Relaxed structures: Be3ZnO4

In Be3ZnO4, every Zn atom was replaced by Mg or Cd. Each began in the structure of Be3ZnO4, and the atoms and the lattice relaxed within its symmetry.

Be3ZnO4 (Pm), relaxed in PBEsol (VASP):
{"group": "Pm", "cell": {"a": 4.62, "b": 2.794, "c": 4.981, "beta": 90.19}, "sites": [["Be", "1a", 0.5, 0, 0.8235], ["Be", "1b", 0.0083, 0.5, 0.6652], ["Be", "1b", 0.4912, 0.5, 0.3431], ["O", "1a", 0.1398, 0, 0.8021], ["O", "1a", 0.5749, 0, 0.1637], ["O", "1b", 0.1475, 0.5, 0.3756], ["O", "1b", 0.6368, 0.5, 0.668], ["Zn", "1a", 0.9915, 0, 0.159]]}

Be3CdO4 (Pm), relaxed in PBEsol (VASP):
{"group": "Pm", "cell": {"a": 4.562, "b": 2.819, "c": 5.893, "beta": 91.06}, "sites": [["Be", "1a", 0.4754, 0, 0.2766], ["Be", "1b", 0.0005, 0.5, 0.3423], ["Be", "1b", 0.4911, 0.5, 0.6412], ["Cd", "1a", 0.032, 0, 0.855], ["O", "1a", 0.1343, 0, 0.2154], ["O", "1a", 0.5755, 0, 0.7554], ["O", "1b", 0.1482, 0.5, 0.5848], ["O", "1b", 0.633, 0.5, 0.3293]]}

Be3CdO4 (Pm), held on the lattice of Be3ZnO4, relaxed in PBEsol (VASP):
{"group": "Pm", "cell": {"a": 4.62, "b": 2.794, "c": 4.981, "beta": 90.19}, "sites": [["Be", "1a", 0.5005, 0, 0.8149], ["Be", "1b", 0.0159, 0.5, 0.6703], ["Be", "1b", 0.4889, 0.5, 0.3453], ["Cd", "1a", 0.9777, 0, 0.1571], ["O", "1a", 0.1537, 0, 0.7842], ["O", "1a", 0.5371, 0, 0.1586], ["O", "1b", 0.1671, 0.5, 0.4014], ["O", "1b", 0.6492, 0.5, 0.6683]]}
